Relaxed structures: K2TaNbO6

In K2TaNbO6, one Ta atom in 4 was replaced by Mo, Ru or W. All runs used one cell of 40 atoms, in which the atoms and the lattice relaxed.

Mo substituting for Ta in K2TaNbO6 (P4mm), 1 in 4, spin-polarized, relaxed in PBE (VASP):
{"group": "I4mm", "cell": {"a": 8.01, "c": 16.394}, "sites": [["K", "8c", 0.2488, 0.2488, 0.8742], ["K", "8c", 0.25, 0.25, 0.1246], ["Mo", "2a", 0, 0, 0.002], ["Nb", "2a", 0, 0, 0.2561], ["Nb", "2a", 0, 0, 0.7536], ["Nb", "4b", 0, 0.5, 0.2526], ["O", "2a", 0, 0, 0.1119], ["O", "2a", 0, 0, 0.369], ["O", "2a", 0, 0, 0.6192], ["O", "2a", 0, 0, 0.8695], ["O", "4b", 0, 0.5, 0.1175], ["O", "4b", 0, 0.5, 0.3682], ["O", "8d", 0, 0.2472, 0.9943], ["O", "8d", 0, 0.2489, 0.2438], ["O", "8d", 0, 0.2497, 0.4939], ["O", "8d", 0, 0.2501, 0.7453], ["Ta", "2a", 0, 0, 0.5039], ["Ta", "4b", 0, 0.5, 0.0017]]}

Ru substituting for Ta in K2TaNbO6 (P4mm), 1 in 4, spin-polarized, relaxed in PBE (VASP):
{"group": "I4mm", "cell": {"a": 8.007, "c": 16.313}, "sites": [["K", "8c", 0.2473, 0.2473, 0.1233], ["K", "8c", 0.2482, 0.2482, 0.8746], ["Nb", "2a", 0, 0, 0.2537], ["Nb", "2a", 0, 0, 0.7535], ["Nb", "4b", 0, 0.5, 0.252], ["O", "2a", 0, 0, 0.1141], ["O", "2a", 0, 0, 0.368], ["O", "2a", 0, 0, 0.6193], ["O", "2a", 0, 0, 0.8698], ["O", "4b", 0, 0.5, 0.1188], ["O", "4b", 0, 0.5, 0.3683], ["O", "8d", 0, 0.2491, 0.9952], ["O", "8d", 0, 0.2495, 0.2443], ["O", "8d", 0, 0.2497, 0.494], ["O", "8d", 0, 0.2499, 0.7452], ["Ru", "2a", 0, 0, 0.9994], ["Ta", "2a", 0, 0, 0.5035], ["Ta", "4b", 0, 0.5, 0.0018]]}

W substituting for Ta in K2TaNbO6 (P4mm), 1 in 4, relaxed in PBE (VASP):
{"group": "I4mm", "cell": {"a": 8.036, "c": 16.102}, "sites": [["K", "8c", 0.2495, 0.2495, 0.1231], ["K", "8c", 0.2496, 0.2496, 0.8709], ["Nb", "2a", 0, 0, 0.2492], ["Nb", "2a", 0, 0, 0.7461], ["Nb", "4b", 0, 0.5, 0.2474], ["O", "2a", 0, 0, 0.1165], ["O", "2a", 0, 0, 0.371], ["O", "2a", 0, 0, 0.6219], ["O", "2a", 0, 0, 0.8758], ["O", "4b", 0, 0.5, 0.1207], ["O", "4b", 0, 0.5, 0.3718], ["O", "8d", 0, 0.2455, 0.9964], ["O", "8d", 0, 0.2494, 0.7475], ["O", "8d", 0, 0.2494, 0.2456], ["O", "8d", 0, 0.2502, 0.4965], ["Ta", "2a", 0, 0, 0.4977], ["Ta", "4b", 0, 0.5, 0.4973], ["W", "2a", 0, 0, 0.997]]}
